Relaxed structures: RbBr2Cl

Films of RbBr2Cl with (010) faces were cut to different thicknesses. Each has the bulk's composition, and bare surfaces. Indices refer to the conventional cell of the ordered crystal (Cm). The in-plane lattice was held at the bulk's, and all atoms relaxed.

The (010) surface of RbBr2Cl (Cm), 5.1 Å film, relaxed in PBEsol (Quantum ESPRESSO) (doubtful):
8
Lattice="6.2063 -0.033 0 -0.8695 10.1691 0 0 0 15.5536" pbc="T T F"
Br 4.077 1.909 6
Br 1.891 9.979 6.389
Cl 0.594 7.923 6.756
Rb 5.422 5.03 7.499
Rb 4.987 10.114 8.055
Cl 1.029 2.839 8.798
Br 2.326 4.895 9.165
Br 3.642 6.993 9.554

The (010) surface of RbBr2Cl (Cm), 7.7 Å film, relaxed in PBEsol (Quantum ESPRESSO) (doubtful):
12
Lattice="6.2063 -0.033 0 -0.8695 10.1691 0 0 0 18.1072" pbc="T T F"
Br 4.31 1.73 6.664
Rb 5.693 5.001 6.682
Cl 0.207 8.136 6.728
Br 1.808 9.988 6.669
Cl 0.448 3.207 9.054
Br 2.232 4.889 9.054
Br 4.022 6.642 9.054
Rb 5.213 10.076 9.054
Br 4.31 1.73 11.443
Rb 5.693 5.001 11.425
Cl 0.207 8.136 11.379
Br 1.808 9.988 11.438

The (010) surface of RbBr2Cl (Cm), 10.2 Å film, relaxed in PBEsol (Quantum ESPRESSO) (doubtful):
16
Lattice="6.2063 -0.033 0 -0.8695 10.1691 0 0 0 20.6608" pbc="T T F"
Br 4.416 1.615 6.265
Br 2.117 9.745 6.562
Cl 0.708 7.743 6.861
Rb 4.866 5.153 7.251
Rb -0.737 10.12 8.555
Cl 0.366 3.389 9.191
Br 2.141 5.115 9.532
Br 3.883 6.836 9.989
Br 4.318 1.751 10.672
Br 2.576 0.031 11.128
Cl -0.068 8.474 11.47
Rb -0.303 5.035 12.105
Rb 5.301 0.068 13.409
Cl 1.143 2.658 13.8
Br 2.552 4.661 14.098
Br 3.982 6.699 14.395

The (010) surface of RbBr2Cl (Cm), 12.8 Å film, relaxed in PBEsol (Quantum ESPRESSO) (doubtful):
20
Lattice="6.2063 -0.033 0 -0.8695 10.1691 0 0 0 23.2144" pbc="T T F"
Br 2.513 3.532 5.076
Br 2.88 1.412 6.442
Rb 5.617 3.676 6.568
Cl 2.38 9.58 7.743
Br 3.992 5.962 8.554
Br 2.136 4.333 9.044
Rb -0.707 9.577 9.065
Cl 0.328 2.742 9.504
Br 4.475 0.804 11.607
Rb 4.818 4.551 11.607
Cl -0.106 7.662 11.607
Br 1.78 9.288 11.607
Cl 0.328 2.742 13.71
Rb -0.707 9.577 14.15
Br 2.136 4.333 14.171
Br 3.992 5.962 14.661
Cl 2.38 9.58 15.472
Rb 5.617 3.676 16.646
Br 2.88 1.412 16.773
Br 2.513 3.532 18.138
